Relaxed structures from a DFT study of Be on Ge's site in GeSi (F-43m); ordered model

They can include metastable forms, forms that only their symmetry keeps from distorting, and reference structures, such as a clean host or a free molecule. Many lattices were held, and may come from another functional.

A supercell with the defect (1 Be, 31 Ge and 32 Si atoms, charge -2), relaxed in r2SCAN:
64
Lattice="0 11.1066 0 -11.1066 0 0 0 0 11.1066" pbc="T T T"
Ge -5.553 0 0
Be 0 0 0
Ge -8.363 2.744 0.034
Ge -5.553 5.554 0
Ge 0 5.554 0
Ge -2.744 8.363 0.034
Si -9.829 1.278 1.278
Si -1.278 9.829 1.278
Si -4.146 1.387 1.386
Si -1.387 4.147 1.386
Si -6.951 4.156 1.378
Si -9.72 6.961 1.386
Si -4.156 6.951 1.378
Si -6.961 9.721 1.386
Ge -8.363 0.034 2.743
Ge -11.073 2.744 2.744
Ge -0.034 8.363 2.744
Ge -2.744 11.073 2.744
Ge -5.553 2.771 2.771
Ge -8.336 5.554 2.771
Ge -2.771 5.554 2.771
Ge -5.554 8.337 2.77
Si -1.387 1.387 4.146
Si -9.721 9.721 4.146
Si -6.951 1.378 4.156
Si -9.729 4.156 4.156
Si -4.162 4.162 4.162
Si -6.945 6.945 4.162
Si -1.378 6.951 4.156
Si -4.156 9.729 4.156
Ge -5.553 0 5.553
Ge 0 0 5.553
Ge -8.336 2.771 5.554
Ge -2.771 2.771 5.553
Ge -5.553 5.554 5.553
Ge 0 5.554 5.553
Ge -8.336 8.337 5.553
Ge -2.771 8.337 5.554
Si -6.945 4.162 6.945
Si -4.162 6.945 6.945
Si -9.72 1.387 6.96
Si -4.156 1.378 6.951
Si -1.378 4.156 6.951
Si -9.729 6.951 6.951
Si -6.951 9.729 6.951
Si -1.386 9.721 6.961
Ge -5.554 2.771 8.336
Ge -8.336 5.554 8.336
Ge -2.771 5.554 8.336
Ge -5.553 8.337 8.336
Ge -2.744 0.034 8.363
Ge -0.034 2.744 8.363
Ge -11.073 8.363 8.363
Ge -8.363 11.073 8.363
Si -6.96 1.387 9.72
Si -9.72 4.147 9.72
Si -4.156 4.156 9.729
Si -6.951 6.951 9.729
Si -1.387 6.961 9.72
Si -4.146 9.721 9.72
Si -1.278 1.278 9.829
Si -9.829 9.829 9.829
Ge -2.744 2.744 11.073
Ge -8.363 8.363 11.073

A supercell with the defect (1 Be, 107 Ge and 108 Si atoms, charge -2), relaxed in r2SCAN:
216
Lattice="0 16.6599 0 -16.6599 0 0 0 0 16.6599" pbc="T T T"
Ge -11.124 0 0
Ge -5.535 0 0
Be 0 0 0
Ge -13.92 2.74 0.035
Ge -8.33 2.773 0
Ge -11.112 5.548 0.003
Ge 0 5.536 0
Ge -13.887 8.33 0
Ge -8.33 8.33 0
Ge -2.773 8.33 0
Ge -5.547 11.113 0.003
Ge 0 11.124 0
Ge -8.33 13.887 0
Ge -2.739 13.921 0.035
Si -15.385 1.275 1.275
Si -1.275 15.385 1.275
Si -9.726 1.385 1.385
Si -4.138 1.387 1.387
Si -12.51 4.15 1.376
Si -1.387 4.137 1.387
Si -6.938 4.161 1.388
Si -15.275 6.934 1.385
Si -9.721 6.939 1.386
Si -4.162 6.937 1.388
Si -12.499 9.722 1.388
Si -6.94 9.72 1.386
Si -1.385 9.725 1.385
Si -15.273 12.522 1.387
Si -9.723 12.498 1.388
Si -4.151 12.509 1.376
Si -12.523 15.273 1.387
Si -6.935 15.274 1.385
Ge -13.92 0.036 2.739
Ge -16.624 2.74 2.739
Ge -0.035 13.921 2.739
Ge -2.739 16.625 2.739
Ge -8.33 0 2.773
Ge -11.115 2.775 2.775
Ge -5.543 2.768 2.768
Ge -13.885 5.545 2.775
Ge -2.768 5.543 2.768
Ge -8.329 5.551 2.774
Ge -11.109 8.33 2.774
Ge -5.55 8.33 2.774
Ge 0 8.33 2.773
Ge -13.892 11.117 2.768
Ge -8.33 11.11 2.774
Ge -2.775 11.115 2.775
Ge -11.117 13.892 2.768
Ge -5.544 13.885 2.775
Si -1.387 1.387 4.138
Si -15.273 15.273 4.138
Si -12.51 1.376 4.151
Si -6.938 1.388 4.162
Si -15.284 4.15 4.151
Si -9.721 4.161 4.161
Si -4.162 4.161 4.162
Si -12.499 6.938 4.161
Si -6.941 6.94 4.163
Si -1.388 6.937 4.162
Si -15.272 9.722 4.162
Si -9.72 9.719 4.163
Si -4.161 9.721 4.161
Si -12.499 12.498 4.162
Si -6.939 12.499 4.161
Si -1.376 12.509 4.151
Si -9.723 15.272 4.162
Si -4.151 15.284 4.151
Ge -11.112 0.004 5.547
Ge 0 0 5.535
Ge -13.885 2.775 5.544
Ge -2.768 2.768 5.543
Ge -16.656 5.548 5.547
Ge -0.003 11.113 5.547
Ge -13.892 13.892 5.543
Ge -2.775 13.885 5.544
Ge -5.547 16.657 5.547
Ge -8.329 2.775 5.55
Ge -11.108 5.552 5.551
Ge -5.55 5.551 5.55
Ge -13.885 8.33 5.55
Ge -8.33 8.33 5.551
Ge -2.774 8.33 5.55
Ge -11.109 11.11 5.55
Ge -5.551 11.109 5.551
Ge -8.33 13.886 5.55
Si -15.275 1.385 6.935
Si -9.721 1.386 6.94
Si -4.162 1.388 6.938
Si -12.499 4.161 6.939
Si -6.941 4.162 6.941
Si -1.388 4.161 6.938
Si -15.274 6.939 6.94
Si -9.72 6.94 6.941
Si -4.163 6.94 6.941
Si -12.497 9.719 6.941
Si -6.941 9.719 6.941
Si -1.386 9.72 6.94
Si -15.272 12.498 6.938
Si -9.72 12.497 6.941
Si -4.161 12.499 6.939
Si -12.499 15.272 6.938
Si -6.94 15.274 6.94
Si -1.385 15.274 6.935
Ge -13.887 0 8.33
Ge -8.33 0 8.33
Ge -2.773 0 8.33
Ge -11.109 2.775 8.33
Ge -5.55 2.775 8.329
Ge 0 2.773 8.33
Ge -13.885 5.551 8.33
Ge -8.33 5.552 8.33
Ge -2.774 5.551 8.329
Ge -11.108 8.33 8.33
Ge -5.551 8.33 8.33
Ge 0 8.33 8.33
Ge -13.885 11.11 8.329
Ge -8.33 11.109 8.33
Ge -2.774 11.11 8.33
Ge -11.109 13.886 8.329
Ge -5.55 13.886 8.33
Ge 0 13.887 8.33
Si -12.499 1.388 9.723
Si -6.94 1.386 9.721
Si -1.385 1.385 9.726
Si -15.272 4.161 9.723
Si -9.72 4.162 9.72
Si -4.161 4.161 9.721
Si -12.497 6.94 9.72
Si -6.941 6.94 9.72
Si -1.386 6.939 9.721
Si -15.274 9.72 9.721
Si -9.72 9.719 9.72
Si -4.163 9.719 9.72
Si -12.499 12.499 9.721
Si -6.941 12.497 9.72
Si -1.388 12.498 9.723
Si -15.275 15.274 9.726
Si -9.721 15.274 9.721
Si -4.162 15.272 9.723
Ge -5.547 0.004 11.112
Ge 0 0 11.124
Ge -13.892 2.768 11.117
Ge -8.33 2.775 11.109
Ge -2.775 2.775 11.115
Ge -0.003 5.548 11.112
Ge -11.109 5.551 11.109
Ge -5.551 5.552 11.108
Ge -13.885 8.33 11.109
Ge -8.33 8.33 11.108
Ge -2.774 8.33 11.109
Ge -16.656 11.113 11.112
Ge -11.108 11.109 11.108
Ge -5.55 11.11 11.109
Ge -13.885 13.885 11.115
Ge -8.329 13.886 11.109
Ge -2.768 13.892 11.117
Ge -11.112 16.657 11.112
Si -15.273 1.387 12.523
Si -9.723 1.388 12.499
Si -4.151 1.376 12.51
Si -1.376 4.15 12.51
Si -12.499 4.161 12.499
Si -6.939 4.161 12.499
Si -15.272 6.937 12.499
Si -9.72 6.94 12.497
Si -4.161 6.938 12.499
Si -12.499 9.721 12.499
Si -6.941 9.719 12.497
Si -1.388 9.722 12.499
Si -15.284 12.509 12.51
Si -9.721 12.499 12.499
Si -4.162 12.498 12.499
Si -12.51 15.284 12.51
Si -6.938 15.272 12.499
Si -1.387 15.273 12.523
Ge -8.33 0 13.887
Ge -2.739 0.036 13.92
Ge -0.035 2.74 13.92
Ge -11.117 2.768 13.892
Ge -5.544 2.775 13.885
Ge -13.892 5.543 13.892
Ge -2.775 5.545 13.885
Ge -8.33 5.551 13.885
Ge -11.109 8.33 13.885
Ge -5.55 8.33 13.885
Ge 0 8.33 13.887
Ge -13.885 11.115 13.885
Ge -8.329 11.11 13.885
Ge -2.768 11.117 13.892
Ge -16.624 13.921 13.92
Ge -11.115 13.885 13.885
Ge -5.543 13.892 13.892
Ge -13.92 16.625 13.92
Si -12.523 1.387 15.273
Si -6.935 1.385 15.275
Si -15.273 4.137 15.273
Si -4.151 4.15 15.284
Si -9.723 4.161 15.272
Si -12.499 6.937 15.272
Si -6.94 6.939 15.274
Si -1.385 6.934 15.275
Si -15.275 9.725 15.275
Si -9.721 9.72 15.274
Si -4.162 9.722 15.272
Si -12.51 12.509 15.284
Si -6.938 12.498 15.272
Si -1.387 12.522 15.273
Si -9.726 15.274 15.275
Si -4.138 15.273 15.273
Si -1.275 1.275 15.385
Si -15.385 15.385 15.385
Ge -2.739 2.74 16.624
Ge -13.92 13.921 16.624
Ge -5.547 5.548 16.656
Ge -11.112 11.113 16.656

A supercell with the defect (1 Be, 31 Ge and 32 Si atoms, charge -2), relaxed in HSE06 with r2SCAN's correction to the forces for the k-mesh:
64
Lattice="0 11.0927 0 -11.0927 0 0 0 0 11.0927" pbc="T T T"
Ge -5.546 0.001 -0.001
Be -0.001 -0.001 0.001
Ge -8.352 2.741 0.033
Ge 0.001 5.547 -0.001
Ge -2.739 8.353 0.034
Si -9.819 1.274 1.274
Si -1.277 9.816 1.277
Si -4.141 1.384 1.385
Si -1.385 4.14 1.385
Si -6.943 4.15 1.377
Si -4.152 6.94 1.378
Si -9.709 6.952 1.385
Si -6.953 9.708 1.385
Ge -8.353 0.036 2.738
Ge -11.057 2.74 2.738
Ge -0.034 8.353 2.74
Ge -2.74 11.059 2.74
Ge -5.545 2.767 2.766
Ge -8.325 5.548 2.766
Ge -2.766 5.546 2.766
Ge -5.547 8.327 2.766
Si -1.385 1.384 4.141
Si -9.709 9.708 4.141
Si -6.943 1.376 4.151
Si -9.717 4.15 4.151
Si -4.157 4.156 4.157
Si -6.937 6.935 4.158
Si -1.378 6.94 4.152
Si -4.152 9.715 4.152
Ge -5.546 0.001 5.546
Ge 0.001 0.001 5.546
Ge -8.325 2.768 5.546
Ge -2.766 2.768 5.545
Ge -11.091 5.547 5.546
Ge -5.545 5.547 5.545
Ge -8.325 8.327 5.545
Ge -2.766 8.326 5.547
Si -4.151 1.376 6.943
Si -6.937 4.156 6.937
Si -1.377 4.15 6.943
Si -9.717 6.942 6.943
Si -4.158 6.935 6.937
Si -6.943 9.715 6.943
Si -9.709 1.384 6.952
Si -1.385 9.707 6.953
Ge -5.545 2.768 8.325
Ge -8.325 5.547 8.325
Ge -2.766 5.548 8.325
Ge -5.545 8.327 8.325
Ge -2.738 0.036 8.353
Ge -0.033 2.741 8.352
Ge -11.057 8.354 8.353
Ge -8.352 11.06 8.352
Si -6.952 1.384 9.709
Si -9.708 4.141 9.709
Si -4.151 4.15 9.717
Si -6.943 6.942 9.717
Si -1.385 6.951 9.709
Si -4.141 9.708 9.709
Si -1.274 1.274 9.819
Si -9.819 9.818 9.819
Ge -2.738 2.74 11.057
Ge -5.546 5.547 11.091
Ge -8.353 8.355 11.057

A supercell with the defect (1 Be, 31 Ge and 32 Si atoms, charge -2), relaxed in PBEsol with r2SCAN's correction to the forces for the k-mesh:
64
Lattice="0 11.1205 0 -11.1205 0 0 0 0 11.1205" pbc="T T T"
Ge -5.559 0.001 -0.001
Ge -8.376 2.744 0.038
Ge -5.56 5.561 -0.001
Ge 0.001 5.561 -0.001
Ge -2.742 8.378 0.036
Si -9.852 1.269 1.271
Si -1.269 9.852 1.269
Si -4.15 1.388 1.389
Si -1.388 4.149 1.388
Si -6.961 4.16 1.38
Si -9.733 6.97 1.389
Si -4.16 6.96 1.38
Si -6.971 9.732 1.388
Ge -8.376 0.037 2.743
Ge -11.083 2.744 2.743
Ge -0.036 8.378 2.742
Ge -2.742 11.085 2.742
Ge -5.56 2.774 2.774
Ge -8.346 5.561 2.773
Ge -2.773 5.56 2.773
Ge -5.56 8.348 2.773
Si -6.961 1.379 4.161
Si -1.389 1.388 4.15
Si -9.742 4.159 4.161
Si -4.168 4.167 4.168
Si -6.954 6.953 4.168
Si -1.38 6.96 4.16
Si -9.733 9.732 4.15
Si -4.16 9.741 4.16
Ge -5.559 0.001 5.56
Ge 0.001 0.001 5.559
Ge -8.347 2.774 5.561
Ge -2.773 2.774 5.56
Ge -5.56 5.561 5.56
Ge 0.001 5.561 5.56
Ge -8.346 8.347 5.559
Ge -2.773 8.347 5.56
Si -9.734 1.387 6.972
Si -4.161 1.379 6.961
Si -6.954 4.166 6.954
Si -1.38 4.16 6.961
Si -9.741 6.96 6.961
Si -4.168 6.953 6.954
Si -6.961 9.74 6.961
Si -1.389 9.732 6.971
Ge -5.561 2.774 8.347
Ge -8.347 5.56 8.347
Ge -2.774 5.561 8.346
Ge -5.56 8.347 8.346
Ge -2.743 0.037 8.376
Ge -0.038 2.744 8.377
Ge -11.083 8.378 8.376
Ge -8.376 11.083 8.377
Si -6.972 1.387 9.734
Si -9.733 4.148 9.734
Si -4.161 4.159 9.742
Si -6.961 6.96 9.742
Si -1.389 6.97 9.733
Si -4.15 9.732 9.733
Si -1.271 1.269 9.852
Si -9.852 9.849 9.852
Be -11.118 0.002 11.119
Ge -2.743 2.744 11.083
Ge -8.376 8.378 11.083
